Relaxed structures: FeNi2O4

In FeNi2O4, a fraction x of the Ni atoms was replaced by Co. Every composition used one cell of 14 atoms with 4 of these sites, and the atoms and the lattice relaxed.

FeNi2O4 (Fd-3m), relaxed in PBEsol (GPAW) (doubtful):
{"group": "Fd-3m", "origin": 2, "cell": {"a": 8.01}, "sites": [["Fe", "8b", 0.125, 0.125, 0.625], ["Ni", "16c", 0, 0, 0], ["O", "32e", 0.0048, 0.0048, 0.2452]]}
